Computed properties of RbSrBiBr6 (P312)

This crystal was modelled from CsSrBiBr6 (P312) by replacing Cs by Rb.

The geometry is from r2SCAN (our DFT code, 500 eV cutoff) under symmetry constraints. Values from the hybrid HSE06 (our DFT code) and PBEsol (our DFT code) follow a separate relaxation.

Computing times, on virtual CPUs of a shared AMD EPYC server
Method | k-points | One run
r2SCAN (our DFT code) | 4×4×4 | 60 s on 1 CPU
PBEsol (our DFT code) | 4×4×4 | 29 s on 1 CPU
r2SCAN+D3(BJ) (GPAW) | 4×4×4 | not given
CAM-B3LYP (our DFT code) | 3×3×3 | 71 s on 2 CPUs
HSE06 (our DFT code) | 3×3×3 | 46 s on 2 CPUs
One run is the wall time to compute the 9-atom cell from scratch, at fixed geometry with those k-points, plus any analysis of its bands, orbitals and charges, which differs between methods. Semilocal runs correct the energies, forces and stresses of CAM-B3LYP (our DFT code) and HSE06 (our DFT code) for a coarse k-mesh, and a single run's time leaves them out.

Spin-orbit coupling is left out of the properties listed below, though the crystal holds Bi. The formation energy's elemental references include the Br2 molecule. The HSE06 k-mesh is coarse, which can put its gap about 0.05 eV off.

data_RbSrBiBr6
_symmetry_space_group_name_H-M 'P312'
_symmetry_Int_Tables_number 149
_cell_length_a 7.709
_cell_length_b 7.709
_cell_length_c 7.306
_cell_angle_alpha 90
_cell_angle_beta 90
_cell_angle_gamma 120
loop_
_atom_site_label
_atom_site_fract_x
_atom_site_fract_y
_atom_site_fract_z
Br1 0.6403 0.017 0.2708
Sr1 0.3333 0.6667 0.5
Rb1 0 0 0
Bi1 0.6667 0.3333 0.5

Band gap (eV): r2SCAN gives 4.02, HSE06 gives 4.52, PBEsol gives 3.59
Formation energy (eV/atom): r2SCAN gives −1.755, HSE06 gives −1.628, PBEsol gives −1.583
Volume per atom (Å³): r2SCAN gives 41.78, HSE06 gives 43.03, PBEsol gives 40.76
Bulk modulus (GPa): HSE06 gives 10, PBEsol gives 10

In r2SCAN the gap is direct; the valence edge is mainly Br p; the conduction edge is mainly Bi p and Br p. CAM-B3LYP typically makes a semiconductor's gap 2.5 eV too wide. The hybrid CAM-B3LYP in our DFT code disagrees on the band gap, giving 7.13 eV. LDA in the program GPAW disagrees on the volume per atom, giving 36.98 Å³.

At 0 K, r2SCAN finds a vibration that is very soft or unstable, though local-orbital PBEsol in the program CP2K finds no imaginary vibration at the zone centre.